Relaxed structures: Pb4Sn3Se7

In Pb4Sn3Se7, one Pb atom in 12 (site 2 of 2) was replaced by Na, In or Sb. All runs used one cell of 42 atoms, in which the atoms and the lattice relaxed.

Pb4Sn3Se7 (C2/m), relaxed in r2SCAN:
{"group": "C2/m", "cell": {"a": 7.477, "b": 4.321, "c": 24.849, "beta": 95.82}, "sites": [["Pb", "4i", 0.1423, 0.5, 0.927], ["Pb", "4i", 0.214, 0, 0.6423], ["Se", "2a", 0, 0, 0], ["Se", "4i", 0.0719, 0.5, 0.7157], ["Se", "4i", 0.1438, 0, 0.4311], ["Se", "4i", 0.2156, 0.5, 0.1465], ["Sn", "2d", 0, 0.5, 0.5], ["Sn", "4i", 0.072, 0, 0.2153]]}

Pb4Sn3Se7 (C2/m), relaxed in PBEsol:
{"group": "C2/m", "cell": {"a": 7.383, "b": 4.268, "c": 24.55, "beta": 95.85}, "sites": [["Pb", "4i", 0.1422, 0.5, 0.9269], ["Pb", "4i", 0.214, 0, 0.6423], ["Se", "2a", 0, 0, 0], ["Se", "4i", 0.072, 0.5, 0.7157], ["Se", "4i", 0.1438, 0, 0.4312], ["Se", "4i", 0.2157, 0.5, 0.1466], ["Sn", "2d", 0, 0.5, 0.5], ["Sn", "4i", 0.072, 0, 0.2154]]}

Pb4Sn3Se7 (C2/m), relaxed in HSE06:
{"group": "C2/m", "cell": {"a": 7.478, "b": 4.316, "c": 24.835, "beta": 95.77}, "sites": [["Pb", "4i", 0.1423, 0.5, 0.927], ["Pb", "4i", 0.2141, 0, 0.6424], ["Se", "2a", 0, 0, 0], ["Se", "4i", 0.0719, 0.5, 0.7157], ["Se", "4i", 0.1437, 0, 0.431], ["Se", "4i", 0.2155, 0.5, 0.1463], ["Sn", "2d", 0, 0.5, 0.5], ["Sn", "4i", 0.0719, 0, 0.2153]]}

Na substituting for Pb (site 2 of 2) in Pb4Sn3Se7 (C2/m), 1 in 12, relaxed in r2SCAN:
42
Lattice="-6.4239 -3.7088 0.0206 0.0158 -7.445 0.0103 2.0823 1.2022 24.747" pbc="T T T"
Pb 0.023 -4.956 1.729
Pb -4.279 -4.947 1.748
Pb -2.136 -1.241 1.737
Se -4.287 -2.476 3.637
Se 0 -2.484 3.627
Se -2.143 -6.207 3.667
Sn -4.273 -7.436 5.311
Sn -0.002 -7.445 5.302
Sn -2.145 -3.734 5.302
Se -2.138 -8.684 7.054
Se -4.286 -4.964 7.054
Se -0.007 -4.974 7.05
Pb -2.147 -6.209 8.849
Pb -0.014 -2.489 8.842
Pb -4.299 -2.486 8.853
Se -4.3 -7.452 10.705
Se -2.161 -3.728 10.693
Se -0.022 -0.017 10.683
Sn -4.311 -4.973 12.405
Sn -0.02 -4.981 12.404
Sn -2.175 -1.256 12.395
Se -4.306 -9.931 14.094
Se -2.16 -6.217 14.084
Se -0.026 -2.509 14.074
Pb -4.321 -7.464 15.965
Pb -0.03 -7.461 15.96
Pb -2.173 -3.75 15.96
Se -4.324 -4.973 17.748
Se -0.04 -4.992 17.702
Se -2.181 -1.267 17.737
Sn -2.193 -6.235 19.514
Sn -4.327 -2.51 19.502
Sn -0.049 -2.502 19.491
Se -0.041 -7.472 21.134
Se -2.188 -3.753 21.134
Se -4.314 -7.46 21.158
Pb -4.339 -4.988 22.971
Na -0.046 -4.996 22.968
Pb -2.201 -1.273 22.961
Se -2.19 -6.234 24.746
Se -0.05 -2.517 24.743
Se -4.325 -9.948 24.763

Na substituting for Pb (site 2 of 2) in Pb4Sn3Se7 (C2/m), 1 in 12, relaxed in PBEsol:
42
Lattice="-6.3477 -3.6649 0.0205 0.0183 -7.3613 0.0102 2.0572 1.1877 24.4594" pbc="T T T"
Pb -4.224 -4.896 1.736
Pb 0.015 -4.906 1.719
Pb -2.114 -1.221 1.726
Se -2.118 -6.137 3.617
Se -0.001 -2.455 3.586
Se -4.236 -2.449 3.596
Sn 0.001 -7.366 5.244
Sn -2.122 -3.688 5.244
Sn -4.229 -7.356 5.253
Se -2.112 -8.59 6.968
Se -4.239 -4.906 6.968
Se -0.002 -4.916 6.967
Pb -2.122 -6.139 8.749
Pb -4.25 -2.457 8.749
Pb -0.015 -2.462 8.739
Se -4.249 -7.368 10.582
Se -0.007 -7.374 10.572
Se -2.134 -3.691 10.572
Sn -4.257 -4.915 12.263
Sn -0.018 -4.925 12.251
Sn -2.147 -1.239 12.253
Se -4.248 -9.821 13.935
Se -2.137 -6.148 13.921
Se -0.026 -2.475 13.915
Pb -4.261 -7.374 15.775
Pb -0.024 -7.38 15.768
Pb -2.147 -3.702 15.768
Se -4.273 -4.916 17.544
Se -0.036 -4.935 17.515
Se -2.156 -1.254 17.534
Sn -4.262 -9.831 19.277
Sn -2.153 -6.158 19.275
Sn -0.041 -2.483 19.256
Se -4.26 -7.374 20.911
Se -0.037 -7.387 20.888
Se -2.16 -3.71 20.888
Pb -4.286 -4.928 22.701
Na -0.044 -4.94 22.7
Pb -2.173 -1.258 22.691
Se -4.27 -9.836 24.476
Se -2.168 -6.166 24.457
Se -0.05 -2.487 24.455

Na substituting for Pb (site 2 of 2) in Pb4Sn3Se7 (C2/m), 1 in 12, relaxed in HSE06:
42
Lattice="-6.439 -3.7176 0.0103 0.0088 -7.4505 0.0051 2.1168 1.2221 24.6176" pbc="T T T"
Pb -4.295 -4.959 1.735
Pb 0.014 -4.962 1.73
Pb -2.147 -1.245 1.73
Se -2.142 -6.207 3.644
Se -4.294 -2.478 3.614
Se 0.003 -2.484 3.608
Sn -4.279 -7.441 5.278
Sn -0.003 -7.444 5.275
Sn -2.144 -3.736 5.275
Se -2.142 -8.69 7.016
Se -4.292 -4.966 7.016
Se -0.006 -4.974 7.01
Pb -4.293 -9.932 8.808
Pb -2.15 -6.212 8.803
Pb -0.004 -2.49 8.798
Se -4.296 -7.451 10.624
Se -2.157 -3.724 10.62
Se -0.008 -0.011 10.615
Sn -4.308 -4.973 12.331
Sn -0.012 -4.977 12.333
Sn -2.165 -1.249 12.326
Se -4.305 -9.938 14.005
Se -2.151 -6.212 14
Se -0.016 -2.497 13.995
Pb -4.321 -7.465 15.87
Pb -0.017 -7.45 15.865
Pb -2.156 -3.745 15.865
Se -4.313 -4.975 17.625
Se -0.011 -4.977 17.588
Se -2.17 -1.253 17.62
Sn -2.185 -6.232 19.393
Sn -4.312 -2.504 19.392
Sn -0.029 -2.488 19.387
Se -4.312 -7.46 21.018
Se -2.174 -3.733 21.016
Se -0.024 -0.022 21.011
Pb -4.319 -4.979 22.839
Na -0.023 -4.983 22.846
Pb -2.175 -1.256 22.834
Se -2.176 -6.227 24.62
Se -4.313 -2.5 24.619
Se -0.026 -2.49 24.614

In substituting for Pb (site 2 of 2) in Pb4Sn3Se7 (C2/m), 1 in 12, relaxed in r2SCAN (doubtful: the k-mesh, or the interpolation on it, may be too coarse):
42
Lattice="-6.4642 -3.7321 -0.0022 0.0055 -7.4738 -0.0011 2.1611 1.2477 24.5892" pbc="T T T"
Pb -4.316 -4.969 1.769
Pb 0.031 -4.967 1.755
Pb -2.15 -1.257 1.77
Se -2.16 -6.232 3.517
Se -4.31 -9.956 3.568
Se 0.004 -2.499 3.571
Sn -4.286 -7.459 5.266
Sn 0.02 -7.464 5.281
Sn -2.138 -3.728 5.281
Se -4.313 -4.973 6.957
Se 0 -4.984 6.959
Se -2.152 -1.252 6.958
Pb -4.294 -9.953 8.792
Pb -2.141 -6.221 8.797
Pb 0.015 -2.487 8.794
Se -4.309 -7.472 10.591
Se -2.154 -3.736 10.592
Se -0.001 0 10.593
Sn -4.295 -4.973 12.311
Sn 0.016 -4.975 12.305
Sn -2.143 -1.237 12.312
Se -2.153 -6.228 14.003
Se -4.306 -2.496 13.999
Se -0.003 -2.485 14.001
Pb -4.302 -7.468 15.827
Pb -2.148 -3.732 15.825
Pb 0.005 0.003 15.826
Se -2.156 -8.713 17.613
Se -4.307 -4.987 17.613
Se 0.003 -4.983 17.671
Sn -2.164 -6.234 19.35
Sn -4.301 -2.487 19.334
Sn 0.007 -2.484 19.335
Se -4.381 -7.514 21.038
Se 0.005 -7.38 21.053
Se -2.072 -3.782 21.053
Pb -4.304 -4.968 22.8
In 0.008 -4.98 22.795
Pb -2.143 -1.246 22.801
Se -2.077 -6.184 24.516
Se 2.079 -6.182 24.497
Se 0.003 -2.585 24.497

In substituting for Pb (site 2 of 2) in Pb4Sn3Se7 (C2/m), 1 in 12, relaxed in PBEsol (doubtful: the k-mesh, or the interpolation on it, may be too coarse):
42
Lattice="-6.3846 -3.6862 -0.0028 0.0077 -7.3856 -0.0014 2.1362 1.2333 24.2801" pbc="T T T"
Pb -4.277 -4.905 1.734
Pb 0.035 -4.906 1.72
Pb -2.128 -1.256 1.735
Se -4.249 -9.836 3.535
Se -2.123 -6.152 3.487
Se 0.008 -2.465 3.538
Sn -4.238 -7.374 5.194
Sn 0 -7.381 5.199
Sn -2.125 -3.699 5.199
Se -4.253 -4.911 6.877
Se 0.01 -4.921 6.878
Se -2.121 -1.232 6.879
Pb -4.248 -9.838 8.671
Pb -2.121 -6.151 8.672
Pb 0.007 -2.463 8.673
Se -4.247 -7.379 10.469
Se -2.121 -3.687 10.471
Se 0.006 0.002 10.472
Sn -2.119 -8.611 12.147
Sn -4.251 -4.92 12.147
Sn 0.007 -4.922 12.145
Se -2.119 -6.15 13.835
Se -4.246 -2.459 13.832
Se 0.006 -2.452 13.833
Pb -4.259 -7.386 15.62
Pb 0.012 -7.373 15.619
Pb -2.113 -3.693 15.619
Se -2.118 -8.606 17.406
Se -4.245 -4.921 17.406
Se 0.01 -4.921 17.452
Sn -2.146 -6.166 19.1
Sn -4.233 -2.468 19.085
Sn 0.005 -2.437 19.086
Se -4.31 -7.415 20.778
Se 0.015 -7.298 20.788
Se -2.046 -3.728 20.788
Pb -4.249 -4.911 22.501
In 0.012 -4.92 22.497
Pb -2.119 -1.229 22.503
Se -2.04 -6.105 24.215
Se 2.066 -6.105 24.205
Se 0.012 -2.549 24.205

In substituting for Pb (site 2 of 2) in Pb4Sn3Se7 (C2/m), 1 in 12, relaxed in HSE06:
42
Lattice="-6.4577 -3.7284 0.0014 0.001 -7.4584 0.0007 2.1486 1.2405 24.6368" pbc="T T T"
Pb -4.322 -4.954 1.754
Pb 0.029 -4.956 1.752
Pb -2.145 -1.266 1.753
Se -4.317 -9.95 3.588
Se -2.164 -6.222 3.571
Se -0.011 -2.494 3.587
Sn -4.279 -7.443 5.277
Sn 0.011 -7.441 5.279
Sn -2.132 -3.729 5.279
Se -2.164 -8.705 6.993
Se -4.314 -4.98 6.993
Se -0.015 -4.982 6.986
Pb -2.141 -6.209 8.804
Pb -4.292 -2.479 8.807
Pb 0.013 -2.478 8.806
Se -4.312 -7.462 10.621
Se -2.174 -3.729 10.619
Se -0.011 -0.019 10.619
Sn -4.288 -4.96 12.328
Sn 0.018 -4.962 12.346
Sn -2.134 -1.234 12.327
Se -4.326 -9.947 14.031
Se -2.158 -6.218 14.033
Se -0.013 -2.504 14.029
Pb -4.314 -7.464 15.864
Pb 0.005 -7.436 15.861
Pb -2.131 -3.736 15.861
Se -0.013 -4.98 17.642
Se -2.166 -8.708 17.664
Se -4.318 -4.981 17.664
Sn -2.183 -6.233 19.387
Sn -4.268 -2.503 19.386
Sn 0.003 -2.446 19.386
Se -4.33 -7.473 21.05
Se -0.012 -7.451 21.053
Se -2.153 -3.743 21.053
Pb -4.307 -4.971 22.849
In -0.001 -4.973 22.823
Pb -2.153 -1.244 22.848
Se -2.126 -6.2 24.601
Se 2.1 -6.203 24.599
Se -0.015 -2.539 24.599

Sb substituting for Pb (site 2 of 2) in Pb4Sn3Se7 (C2/m), 1 in 12, relaxed in r2SCAN (doubtful: the cells may differ in a second way, such as a distortion that only some of them made, so their differences needn't come from the stated change):
42
Lattice="-6.4604 -3.7299 -0.0505 -0.0324 -7.4037 -0.0253 2.298 1.3267 25.202" pbc="T T T"
Se -4.288 -7.399 -0.035
Se -0.034 -7.382 0.005
Se -2.146 -3.723 0.005
Pb -4.326 -4.953 1.727
Pb -0.015 -4.932 1.758
Pb -2.157 -1.251 1.752
Se -2.136 -6.157 3.694
Se -4.27 -2.467 3.69
Se 0.024 -2.446 3.716
Sn -4.329 -7.423 5.296
Sn -0.037 -7.403 5.32
Sn -2.166 -3.716 5.32
Se -2.131 -8.613 7.157
Se -4.261 -4.924 7.157
Se 0.032 -4.905 7.181
Pb -2.145 -6.162 8.874
Pb -4.278 -2.471 8.875
Pb 0.017 -2.451 8.9
Se -4.257 -7.381 10.868
Se -2.085 -3.666 10.889
Se 0.079 0.046 10.914
Sn -4.278 -4.931 12.461
Sn 0.023 -4.91 12.481
Sn -2.113 -1.221 12.487
Se -2.081 -6.125 14.376
Se -4.205 -2.428 14.368
Se 0.091 -2.409 14.393
Pb -4.235 -7.369 16.014
Pb -2.095 -3.658 16.058
Pb 0.081 0.034 16.083
Se -4.191 -4.876 18.083
Se -2.022 -1.172 18.108
Se 0.092 -4.87 18.175
Sn -2.069 -6.118 19.659
Sn -4.202 -2.437 19.674
Sn 0.085 -2.402 19.699
Se -4.314 -7.414 21.629
Se 0.116 -7.175 21.636
Se -1.892 -3.697 21.636
Sb 0.12 -4.854 23.144
Pb -2.058 -8.57 23.348
Pb -4.187 -4.882 23.348

Sb substituting for Pb (site 2 of 2) in Pb4Sn3Se7 (C2/m), 1 in 12, relaxed in PBEsol:
42
Lattice="-6.3703 -3.6779 -0.0362 -0.0219 -7.3179 -0.0181 2.2272 1.2858 24.6776" pbc="T T T"
Pb -4.26 -4.877 1.76
Pb 0.006 -4.867 1.784
Pb -2.114 -1.238 1.778
Se -2.12 -6.094 3.532
Se -4.23 -2.445 3.569
Se 0.008 -2.428 3.588
Sn -4.239 -7.318 5.274
Sn -2.108 -3.652 5.284
Sn 0.023 0.013 5.302
Se -4.223 -4.874 6.965
Se 0.017 -4.86 6.98
Se -2.093 -1.208 6.984
Pb -4.232 -9.748 8.776
Pb -2.101 -6.083 8.79
Pb 0.03 -2.418 8.812
Se -4.216 -7.304 10.609
Se -2.085 -3.639 10.627
Se 0.046 0.027 10.645
Sn -4.204 -4.862 12.298
Sn 0.037 -4.849 12.317
Sn -2.073 -1.197 12.316
Se -4.21 -9.735 14.011
Se -2.079 -6.07 14.033
Se 0.052 -2.406 14.047
Pb -4.193 -7.291 15.796
Pb -2.069 -3.626 15.824
Pb 0.065 0.034 15.842
Se -4.18 -4.848 17.663
Se 0.057 -4.837 17.716
Se -2.049 -1.183 17.681
Sn -2.064 -6.062 19.336
Sn -4.158 -2.415 19.34
Sn 0.069 -2.381 19.358
Se -4.258 -7.329 21.093
Se 0.067 -7.172 21.102
Se -1.96 -3.661 21.102
Pb -2.051 -8.488 22.835
Pb -4.159 -4.837 22.835
Sb 0.082 -4.823 22.834
Se -1.946 -5.994 24.556
Se 2.12 -5.982 24.583
Se 0.097 -2.478 24.583

Sb substituting for Pb (site 2 of 2) in Pb4Sn3Se7 (C2/m), 1 in 12, relaxed in HSE06 (doubtful: the cells may differ in a second way, such as a distortion that only some of them made, so their differences needn't come from the stated change):
42
Lattice="-6.4593 -3.7293 -0.0164 -0.0123 -7.4373 -0.0082 2.1989 1.2696 24.9947" pbc="T T T"
Se -4.293 -7.432 0.004
Se -0.018 -7.425 0.015
Se -2.15 -3.733 0.015
Pb -4.324 -4.968 1.751
Pb -0.008 -4.958 1.763
Pb -2.163 -1.254 1.759
Se -2.15 -6.195 3.68
Se -4.294 -2.48 3.675
Se 0.008 -2.472 3.683
Sn -4.323 -7.449 5.293
Sn -0.03 -7.443 5.301
Sn -2.171 -3.735 5.301
Se -4.291 -4.954 7.123
Se 0.008 -4.949 7.135
Se -2.134 -1.232 7.131
Pb -2.16 -6.2 8.829
Pb -4.303 -2.484 8.829
Pb 0 -2.477 8.837
Se -4.292 -7.431 10.81
Se 0.016 -7.416 10.816
Se -2.125 -3.709 10.816
Sn -4.3 -4.959 12.395
Sn 0.002 -4.953 12.383
Sn -2.143 -1.237 12.403
Se -2.136 -6.187 14.282
Se -4.261 -2.468 14.28
Se 0.034 -2.449 14.289
Pb -4.27 -7.419 15.928
Pb -2.145 -3.696 15.94
Pb 0.029 -0.003 15.948
Se -4.265 -4.936 17.96
Se -2.105 -1.218 17.968
Se 0.031 -4.936 18.065
Sn -2.119 -6.177 19.534
Sn -4.27 -2.47 19.536
Sn 0.028 -2.456 19.545
Se -4.417 -7.503 21.497
Se 0.039 -7.242 21.493
Se -1.963 -3.776 21.493
Sb 0.044 -4.928 22.96
Pb -2.123 -8.654 23.218
Pb -4.266 -4.942 23.218
